Relaxed structures: Ti2AlN

A uniaxial stress strained Ti2AlN along [1-100]. Positive strain is tensile. The atoms and the rest of the lattice relaxed, so that the only stress is the imposed one.

Ti2AlN (P63/mmc), -2% uniaxial strain along [1-100], relaxed in r2SCAN (our DFT code):
{"group": "Cmcm", "cell": {"a": 2.987, "b": 5.055, "c": 13.677}, "sites": [["Al", "4c", 0, 0.3282, 0.25], ["N", "4a", 0, 0, 0], ["Ti", "8f", 0, 0.334, 0.5858]]}

Ti2AlN (P63/mmc), -2% uniaxial strain along [1-100], relaxed in PBEsol (our DFT code):
{"group": "Cmcm", "cell": {"a": 2.974, "b": 5.033, "c": 13.599}, "sites": [["Al", "4c", 0, 0.3278, 0.25], ["N", "4a", 0, 0, 0], ["Ti", "8f", 0, 0.3344, 0.5852]]}

Ti2AlN (P63/mmc), -2% uniaxial strain along [1-100], relaxed in HISS (our DFT code):
{"group": "Cmcm", "cell": {"a": 2.959, "b": 5.012, "c": 13.595}, "sites": [["Al", "4c", 0, 0.3289, 0.25], ["N", "4a", 0, 0, 0], ["Ti", "8f", 0, 0.3335, 0.5856]]}

Ti2AlN (P63/mmc), -2% uniaxial strain along [1-100], relaxed in HSE06 (our DFT code):
{"group": "Cmcm", "cell": {"a": 2.972, "b": 5.032, "c": 13.637}, "sites": [["Al", "4c", 0, 0.3287, 0.25], ["N", "4a", 0, 0, 0], ["Ti", "8f", 0, 0.3338, 0.5854]]}

Ti2AlN (P63/mmc), -2% uniaxial strain along [1-100], relaxed in LDA (CP2K):
{"group": "Cmcm", "cell": {"a": 2.951, "b": 4.992, "c": 13.451}, "sites": [["Al", "4c", 0, 0.3279, 0.25], ["N", "4a", 0, 0, 0], ["Ti", "8f", 0, 0.3345, 0.5856]]}

Ti2AlN (P63/mmc), -1% uniaxial strain along [1-100], relaxed in r2SCAN (our DFT code):
{"group": "Cmcm", "cell": {"a": 2.982, "b": 5.106, "c": 13.643}, "sites": [["Al", "4c", 0, 0.3309, 0.25], ["N", "4a", 0, 0, 0], ["Ti", "8f", 0, 0.3336, 0.5857]]}

Ti2AlN (P63/mmc), -1% uniaxial strain along [1-100], relaxed in PBEsol (our DFT code):
{"group": "Cmcm", "cell": {"a": 2.969, "b": 5.084, "c": 13.563}, "sites": [["Al", "4c", 0, 0.3307, 0.25], ["N", "4a", 0, 0, 0], ["Ti", "8f", 0, 0.3338, 0.5851]]}

Ti2AlN (P63/mmc), -1% uniaxial strain along [1-100], relaxed in HISS (our DFT code):
{"group": "Cmcm", "cell": {"a": 2.956, "b": 5.063, "c": 13.558}, "sites": [["Al", "4c", 0, 0.3313, 0.25], ["N", "4a", 0, 0, 0], ["Ti", "8f", 0, 0.3334, 0.5855]]}

Ti2AlN (P63/mmc), -1% uniaxial strain along [1-100], relaxed in HSE06 (our DFT code):
{"group": "Cmcm", "cell": {"a": 2.968, "b": 5.083, "c": 13.6}, "sites": [["Al", "4c", 0, 0.3312, 0.25], ["N", "4a", 0, 0, 0], ["Ti", "8f", 0, 0.3335, 0.5853]]}

Ti2AlN (P63/mmc), -1% uniaxial strain along [1-100], relaxed in LDA (CP2K):
{"group": "Cmcm", "cell": {"a": 2.946, "b": 5.043, "c": 13.415}, "sites": [["Al", "4c", 0, 0.3307, 0.25], ["N", "4a", 0, 0, 0], ["Ti", "8f", 0, 0.3339, 0.5855]]}

Ti2AlN (P63/mmc), +1% uniaxial strain along [1-100], relaxed in r2SCAN (our DFT code):
{"group": "Cmcm", "cell": {"a": 2.974, "b": 5.209, "c": 13.574}, "sites": [["Al", "4c", 0, 0.3355, 0.25], ["N", "4a", 0, 0, 0], ["Ti", "8f", 0, 0.3331, 0.5855]]}

Ti2AlN (P63/mmc), +1% uniaxial strain along [1-100], relaxed in PBEsol (our DFT code):
{"group": "Cmcm", "cell": {"a": 2.961, "b": 5.187, "c": 13.491}, "sites": [["Al", "4c", 0, 0.3357, 0.25], ["N", "4a", 0, 0, 0], ["Ti", "8f", 0, 0.333, 0.5849]]}

Ti2AlN (P63/mmc), +1% uniaxial strain along [1-100], relaxed in HISS (our DFT code):
{"group": "Cmcm", "cell": {"a": 2.949, "b": 5.165, "c": 13.484}, "sites": [["Al", "4c", 0, 0.3352, 0.25], ["N", "4a", 0, 0, 0], ["Ti", "8f", 0, 0.3335, 0.5853]]}

Ti2AlN (P63/mmc), +1% uniaxial strain along [1-100], relaxed in HSE06 (our DFT code):
{"group": "Cmcm", "cell": {"a": 2.962, "b": 5.186, "c": 13.522}, "sites": [["Al", "4c", 0, 0.3352, 0.25], ["N", "4a", 0, 0, 0], ["Ti", "8f", 0, 0.3334, 0.5851]]}

Ti2AlN (P63/mmc), +1% uniaxial strain along [1-100], relaxed in LDA (CP2K):
{"group": "Cmcm", "cell": {"a": 2.937, "b": 5.145, "c": 13.341}, "sites": [["Al", "4c", 0, 0.3357, 0.25], ["N", "4a", 0, 0, 0], ["Ti", "8f", 0, 0.3329, 0.5853]]}

Ti2AlN (P63/mmc), +2% uniaxial strain along [1-100], relaxed in r2SCAN (our DFT code):
{"group": "Cmcm", "cell": {"a": 2.969, "b": 5.261, "c": 13.54}, "sites": [["Al", "4c", 0, 0.3375, 0.25], ["N", "4a", 0, 0, 0], ["Ti", "8f", 0, 0.3331, 0.5854]]}

Ti2AlN (P63/mmc), +2% uniaxial strain along [1-100], relaxed in PBEsol (our DFT code):
{"group": "Cmcm", "cell": {"a": 2.957, "b": 5.238, "c": 13.454}, "sites": [["Al", "4c", 0, 0.3378, 0.25], ["N", "4a", 0, 0, 0], ["Ti", "8f", 0, 0.3327, 0.5848]]}

Ti2AlN (P63/mmc), +2% uniaxial strain along [1-100], relaxed in HISS (our DFT code):
{"group": "Cmcm", "cell": {"a": 2.945, "b": 5.216, "c": 13.447}, "sites": [["Al", "4c", 0, 0.3367, 0.25], ["N", "4a", 0, 0, 0], ["Ti", "8f", 0, 0.3338, 0.5852]]}

Ti2AlN (P63/mmc), +2% uniaxial strain along [1-100], relaxed in HSE06 (our DFT code):
{"group": "Cmcm", "cell": {"a": 2.959, "b": 5.237, "c": 13.483}, "sites": [["Al", "4c", 0, 0.3368, 0.25], ["N", "4a", 0, 0, 0], ["Ti", "8f", 0, 0.3335, 0.585]]}

Ti2AlN (P63/mmc), +2% uniaxial strain along [1-100], relaxed in LDA (CP2K):
{"group": "Cmcm", "cell": {"a": 2.933, "b": 5.196, "c": 13.304}, "sites": [["Al", "4c", 0, 0.3378, 0.25], ["N", "4a", 0, 0, 0], ["Ti", "8f", 0, 0.3326, 0.5852]]}

Ti2AlN (P63/mmc), +2% uniaxial strain along [1-100], other dimensions held, relaxed in r2SCAN (our DFT code):
{"group": "Cmcm", "cell": {"a": 2.978, "b": 5.261, "c": 13.609}, "sites": [["Al", "4c", 0, 0.3369, 0.25], ["N", "4a", 0, 0, 0], ["Ti", "8f", 0, 0.3331, 0.5852]]}

Ti2AlN (P63/mmc), +2% uniaxial strain along [1-100], other dimensions held, relaxed in PBEsol (our DFT code):
{"group": "Cmcm", "cell": {"a": 2.965, "b": 5.238, "c": 13.527}, "sites": [["Al", "4c", 0, 0.3372, 0.25], ["N", "4a", 0, 0, 0], ["Ti", "8f", 0, 0.3328, 0.5845]]}

Ti2AlN (P63/mmc), +2% uniaxial strain along [1-100], other dimensions held, relaxed in HISS (our DFT code):
{"group": "Cmcm", "cell": {"a": 2.953, "b": 5.216, "c": 13.518}, "sites": [["Al", "4c", 0, 0.3362, 0.25], ["N", "4a", 0, 0, 0], ["Ti", "8f", 0, 0.3338, 0.585]]}

Ti2AlN (P63/mmc), +2% uniaxial strain along [1-100], other dimensions held, relaxed in HSE06 (our DFT code):
{"group": "Cmcm", "cell": {"a": 2.964, "b": 5.237, "c": 13.561}, "sites": [["Al", "4c", 0, 0.3364, 0.25], ["N", "4a", 0, 0, 0], ["Ti", "8f", 0, 0.3336, 0.5848]]}

Ti2AlN (P63/mmc), +2% uniaxial strain along [1-100], other dimensions held, relaxed in LDA (CP2K):
{"group": "Cmcm", "cell": {"a": 2.941, "b": 5.196, "c": 13.379}, "sites": [["Al", "4c", 0, 0.3372, 0.25], ["N", "4a", 0, 0, 0], ["Ti", "8f", 0, 0.3327, 0.5849]]}
